Relaxed structures: BaCa2Au2

Films of BaCa2Au2 with (100) faces were cut to different thicknesses. Each has the bulk's composition, and bare surfaces. Indices refer to the conventional cell of the ordered crystal (I4/mmm). The in-plane lattice was held at the bulk's, and all atoms relaxed.

BaCa2Au2 (I4/mmm), relaxed in PBEsol:
{"group": "I4/mmm", "cell": {"a": 4.79, "c": 13.053}, "sites": [["Au", "4e", 0, 0, 0.3922], ["Ba", "2a", 0, 0, 0], ["Ca", "4d", 0, 0.5, 0.25]]}

The (100) surface of BaCa2Au2 (I4/mmm), 4.8 Å film, relaxed in r2SCAN:
10
Lattice="13.2954 0 0 0 4.8431 0 0 0 15.3891" pbc="T T F"
Ba 6.648 2.422 5.881
Ca 2.617 0 6.443
Ca 10.678 0 6.443
Au 5.266 0 7.697
Au 8.03 0 7.697
Au 1.382 2.422 7.692
Au 11.913 2.422 7.692
Ca 4.031 2.422 8.946
Ca 9.265 2.422 8.946
Ba 0 0 9.508

The (100) surface of BaCa2Au2 (I4/mmm), 4.8 Å film, relaxed in PBEsol:
10
Lattice="13.0529 0 0 0 4.79 0 0 0 15.3891" pbc="T T F"
Ba 6.526 2.395 5.949
Ca 2.568 0 6.433
Ca 10.485 0 6.433
Au 5.16 0 7.712
Au 7.892 0 7.712
Au 1.366 2.395 7.677
Au 11.687 2.395 7.677
Ca 3.958 2.395 8.956
Ca 9.095 2.395 8.956
Ba 0 0 9.44

The (100) surface of BaCa2Au2 (I4/mmm), 7.2 Å film, relaxed in r2SCAN:
15
Lattice="13.2954 0 0 0 4.8431 0 0 0 17.7783" pbc="T T F"
Ca 3.089 0 6.214
Ca 10.206 0 6.214
Au 1.372 2.422 6.716
Au 11.923 2.422 6.716
Ba 6.648 2.422 6.923
Ba 0 0 8.889
Au 4.963 0 8.889
Au 8.332 0 8.889
Ca 3.263 2.422 8.889
Ca 10.032 2.422 8.889
Ba 6.648 2.422 10.855
Au 1.372 2.422 11.062
Au 11.923 2.422 11.062
Ca 3.089 0 11.564
Ca 10.206 0 11.564

The (100) surface of BaCa2Au2 (I4/mmm), 7.2 Å film, relaxed in PBEsol:
15
Lattice="13.0529 0 0 0 4.79 0 0 0 17.7783" pbc="T T F"
Ca 3.052 0 6.259
Ca 10.001 0 6.259
Au 1.356 2.395 6.735
Au 11.697 2.395 6.735
Ba 6.526 2.395 6.941
Ba 0 0 8.889
Au 4.96 0 8.889
Au 8.093 0 8.889
Ca 3.225 2.395 8.889
Ca 9.828 2.395 8.889
Ba 6.526 2.395 10.837
Au 1.356 2.395 11.044
Au 11.697 2.395 11.044
Ca 3.052 0 11.52
Ca 10.001 0 11.52

The (100) surface of BaCa2Au2 (I4/mmm), 9.6 Å film, relaxed in r2SCAN:
20
Lattice="13.2954 0 0 0 4.8431 0 0 0 20.1674" pbc="T T F"
Ca 3.058 0 6.169
Ca 10.237 0 6.169
Au 1.36 2.422 6.725
Au 11.935 2.422 6.725
Ba 6.648 2.422 6.917
Au 5.032 0 8.665
Au 8.263 0 8.665
Ba 0 0 8.931
Ca 3.251 2.422 8.861
Ca 10.044 2.422 8.861
Ba 6.648 2.422 11.236
Ca 3.397 0 11.306
Ca 9.899 0 11.306
Au 1.616 2.422 11.503
Au 11.68 2.422 11.503
Ba 0 0 13.25
Au 5.287 0 13.443
Au 8.008 0 13.443
Ca 3.59 2.422 13.999
Ca 9.706 2.422 13.999

The (100) surface of BaCa2Au2 (I4/mmm), 9.6 Å film, relaxed in PBEsol:
20
Lattice="13.0529 0 0 0 4.79 0 0 0 20.1674" pbc="T T F"
Ca 3.028 0 6.246
Ca 10.025 0 6.246
Au 1.347 2.395 6.762
Au 11.705 2.395 6.762
Ba 6.526 2.395 6.932
Au 5.021 0 8.702
Au 8.032 0 8.702
Ba 0 0 8.93
Ca 3.215 2.395 8.891
Ca 9.838 2.395 8.891
Ba 6.526 2.395 11.238
Ca 3.311 0 11.276
Ca 9.742 0 11.276
Au 1.506 2.395 11.465
Au 11.547 2.395 11.465
Ba 0 0 13.236
Au 5.179 0 13.406
Au 7.874 0 13.406
Ca 3.499 2.395 13.921
Ca 9.554 2.395 13.921
